Relaxed structures: Ge7Si

The amount of Sb in Ge7Si was varied, by putting it in place of one Ge atom (site 2 of 3) in cells of 32, 16 and 8 atoms. In each cell the atoms and the lattice relaxed.

Sb substituting for Ge (site 2 of 3) in Ge7Si (R3), 3.57% Sb, relaxed in PBEsol (GPAW):
{"group": "R3", "cell": {"a": 9.81, "c": 24.073}, "sites": [["Ge", "3a", 0, 0, 0.046], ["Ge", "3a", 0, 0, 0.2984], ["Ge", "3a", 0, 0, 0.5507], ["Ge", "9b", 0.0313, 0.2645, 0.5675], ["Ge", "9b", 0.036, 0.2661, 0.3164], ["Ge", "9b", 0.0402, 0.2889, 0.8167], ["Ge", "9b", 0.0411, 0.2678, 0.0641], ["Ge", "9b", 0.097, 0.6872, 0.8517], ["Ge", "9b", 0.098, 0.689, 0.1015], ["Ge", "9b", 0.0987, 0.6917, 0.3512], ["Ge", "9b", 0.1005, 0.6943, 0.6007], ["Sb", "3a", 0, 0, 0.8039], ["Si", "3a", 0, 0, 0.1989], ["Si", "3a", 0, 0, 0.4507], ["Si", "3a", 0, 0, 0.696], ["Si", "3a", 0, 0, 0.9462]]}

Sb substituting for Ge (site 2 of 3) in Ge7Si (R3), 7.14% Sb, relaxed in PBEsol (GPAW):
{"group": "R3", "cell": {"a": 9.872, "c": 12.065}, "sites": [["Ge", "3a", 0, 0, 0.9059], ["Ge", "9b", 0.0395, 0.7737, 0.8686], ["Ge", "9b", 0.0441, 0.6213, 0.0315], ["Ge", "9b", 0.0943, 0.4116, 0.2958], ["Ge", "9b", 0.0984, 0.4091, 0.7976], ["Sb", "3a", 0, 0, 0.396], ["Si", "3a", 0, 0, 0.106], ["Si", "3a", 0, 0, 0.6117]]}

Sb substituting for Ge (site 2 of 3) in Ge7Si (R3), 14.3% Sb, relaxed in PBEsol (GPAW):
{"group": "R3", "cell": {"a": 9.954, "c": 6.029}, "sites": [["Ge", "9b", 0.0008, 0.7541, 0.2564], ["Ge", "9b", 0.0994, 0.3741, 0.3928], ["Sb", "3a", 0, 0, 0.8063], ["Si", "3a", 0, 0, 0.2463]]}
